Relaxed structures: Y2CoNi3As4

In Y2CoNi3As4, one As atom in 12 (site 3 of 3) was replaced by Sn or Sb. All runs used one cell of 30 atoms, in which the atoms and the lattice relaxed.

Sn substituting for As (site 3 of 3) in Y2CoNi3As4 (C222), 1 in 12, spin-polarized, relaxed in r2SCAN:
30
Lattice="4.1444 -4.1448 0 4.1478 8.2931 0 0 0 9.4301" pbc="T T T"
Co 4.146 0.001 0.001
Ni 2.073 2.074 0.002
Co 4.162 -4.017 0.071
Ni 2.197 -2.058 0.067
Ni 6.094 2.06 0.067
Co 4.129 4.019 0.071
As 2.084 0.012 1.266
As 6.207 -0.01 1.266
As 6.219 4.148 1.258
Y 4.147 6.22 2.321
Y 4.152 -2.062 2.377
Y 4.139 2.064 2.377
Ni 2.082 0.01 3.592
Ni 6.209 -0.008 3.592
Ni 6.219 4.148 3.578
As 4.148 -4.133 4.69
As 2.083 -2.069 4.688
As 4.146 0.001 4.717
As 2.073 2.074 4.718
As 6.208 2.071 4.688
As 4.144 4.135 4.69
Ni 4.147 6.22 5.714
Ni 4.144 -2.071 5.836
Ni 4.147 2.073 5.836
Y 6.219 4.148 7.025
Y 2.107 0.036 7.065
Y 6.184 -0.034 7.065
As 4.16 -2.057 8.159
As 4.131 2.059 8.159
Sn 4.147 6.22 8.203

Sn substituting for As (site 3 of 3) in Y2CoNi3As4 (C222), 1 in 12, spin-polarized, relaxed in PBEsol (doubtful: it relaxed to a cell whose proportions differ from the given one's by over 8%):
30
Lattice="4.0921 -4.0949 0 4.1443 8.242 0 0 0 9.3369" pbc="T T T"
Co 4.152 -3.9 0.076
Ni 2.231 -1.993 0.072
Ni 5.988 2.028 0.072
Co 4.067 3.935 0.076
As 2.082 0.029 1.234
As 6.137 0.006 1.234
As 6.182 4.138 1.164
Y 4.136 6.186 2.289
Y 4.108 -2.033 2.36
Y 4.111 2.068 2.36
Ni 2.062 0.014 3.534
Ni 6.157 0.021 3.534
Ni 6.182 4.138 3.489
As 6.174 2.089 4.644
As 4.133 4.13 4.646
As 8.23 4.147 4.646
As 6.189 6.188 4.644
As 4.109 0.017 4.667
As 2.063 2.065 4.666
Ni 4.136 6.186 5.729
Ni 4.099 -2.039 5.788
Ni 4.12 2.074 5.788
Y 2.076 0.032 6.995
Y 6.143 0.002 6.995
Y 6.182 4.138 6.98
As 4.132 -2 8.079
As 4.087 2.035 8.079
Sn 4.136 6.186 8.215
Co 4.109 0.017 9.328
Ni 2.063 2.065 9.333

Sn substituting for As (site 3 of 3) in Y2CoNi3As4 (C222), 1 in 12, spin-polarized, relaxed in HSE06:
30
Lattice="4.1474 -4.1517 0 4.1427 8.2987 0 0 0 9.445" pbc="T T T"
Co 4.146 -0.002 0.003
Ni 2.072 2.074 0.004
Co 4.168 -4.043 0.063
Ni 2.189 -2.066 0.073
Ni 6.102 2.063 0.073
Co 4.124 4.04 0.063
As 2.083 0.007 1.282
As 6.209 -0.01 1.282
As 6.217 4.148 1.268
Y 4.143 6.224 2.325
Y 4.155 -2.066 2.387
Y 4.136 2.063 2.387
Ni 2.08 0.008 3.611
Ni 6.212 -0.011 3.611
Ni 6.217 4.148 3.594
As 4.151 -4.135 4.701
As 2.087 -2.071 4.695
As 4.146 -0.002 4.724
As 2.072 2.074 4.724
As 6.204 2.068 4.695
As 4.141 4.132 4.701
Ni 4.143 6.224 5.699
Ni 4.145 -2.073 5.836
Ni 4.147 2.07 5.836
Y 6.217 4.148 7.032
Y 2.112 0.045 7.079
Y 6.18 -0.048 7.079
As 4.152 -2.063 8.16
As 4.14 2.06 8.16
Sn 4.143 6.224 8.19

Sb substituting for As (site 3 of 3) in Y2CoNi3As4 (C222), 1 in 12, spin-polarized, relaxed in r2SCAN:
30
Lattice="4.1343 -4.1367 0 4.1401 8.2791 0 0 0 9.4629" pbc="T T T"
Co 4.143 -4.024 0.063
Ni 2.176 -2.06 0.061
Ni 6.097 2.064 0.061
Co 4.129 4.028 0.063
As 2.082 0.017 1.278
As 6.19 -0.013 1.278
As 6.206 4.141 1.283
Y 4.139 6.21 2.348
Y 4.139 -2.061 2.374
Y 4.133 2.065 2.374
Ni 2.079 0.012 3.602
Ni 6.194 -0.008 3.602
Ni 6.206 4.141 3.595
As 4.138 -4.124 4.707
As 2.079 -2.064 4.705
As 4.136 0.002 4.736
As 2.069 2.07 4.736
As 6.193 2.068 4.705
As 4.134 4.127 4.707
Ni 4.139 6.21 5.754
Ni 4.13 -2.071 5.865
Ni 4.142 2.075 5.865
Y 6.206 4.141 7.043
Y 2.104 0.038 7.082
Y 6.168 -0.034 7.082
As 4.151 -2.05 8.187
As 4.122 2.054 8.187
Sb 4.139 6.21 8.218
Co 4.136 0.002 9.461
Ni 2.069 2.07 9.46

Sb substituting for As (site 3 of 3) in Y2CoNi3As4 (C222), 1 in 12, spin-polarized, relaxed in PBEsol (doubtful: it relaxed to a cell whose proportions differ from the given one's by over 8%):
30
Lattice="4.0902 -4.0917 0 4.1498 8.243 0 0 0 9.324" pbc="T T T"
Co 4.159 -3.912 0.062
Ni 2.216 -1.988 0.061
Ni 6.004 2.027 0.061
Co 4.062 3.952 0.062
As 2.088 0.035 1.235
As 6.132 0.005 1.235
As 6.185 4.141 1.162
Y 4.103 -2.036 2.346
Y 4.117 2.076 2.346
Y 4.14 6.187 2.293
Ni 2.064 0.017 3.533
Ni 6.156 0.023 3.533
Ni 6.185 4.141 3.487
As 6.173 2.092 4.638
As 4.135 4.13 4.64
As 8.235 4.153 4.64
As 6.197 6.191 4.638
As 4.11 0.02 4.665
As 2.065 2.066 4.664
Ni 4.14 6.187 5.73
Ni 4.095 -2.04 5.787
Ni 4.125 2.08 5.787
Y 2.075 0.032 6.983
Y 6.145 0.008 6.983
Y 6.185 4.141 6.982
As 4.135 -1.994 8.077
As 4.085 2.034 8.077
Sb 4.14 6.187 8.195
Co 4.11 0.02 9.315
Ni 2.065 2.066 9.321

Sb substituting for As (site 3 of 3) in Y2CoNi3As4 (C222), 1 in 12, spin-polarized, relaxed in HSE06:
30
Lattice="4.1329 -4.139 0 4.1303 8.2754 0 0 0 9.4842" pbc="T T T"
Co 4.132 -0.001 0.001
Ni 2.066 2.069 -0.001
Co 4.142 -4.04 0.06
Ni 2.164 -2.065 0.06
Ni 6.1 2.063 0.06
Co 4.122 4.038 0.06
As 2.079 0.013 1.293
As 6.185 -0.015 1.293
As 6.197 4.137 1.296
Y 4.131 6.206 2.349
Y 4.136 -2.062 2.378
Y 4.129 2.06 2.378
Ni 2.076 0.011 3.622
Ni 6.188 -0.013 3.622
Ni 6.197 4.137 3.615
As 4.137 -4.122 4.72
As 2.081 -2.065 4.713
As 4.132 -0.001 4.749
As 2.066 2.069 4.747
As 6.183 2.063 4.713
As 4.127 4.12 4.72
Ni 4.131 6.206 5.746
Ni 4.125 -2.073 5.871
Ni 4.139 2.072 5.871
Y 2.102 0.04 7.104
Y 6.162 -0.042 7.104
Y 6.197 4.137 7.063
As 4.143 -2.053 8.196
As 4.121 2.051 8.196
Sb 4.131 6.206 8.213
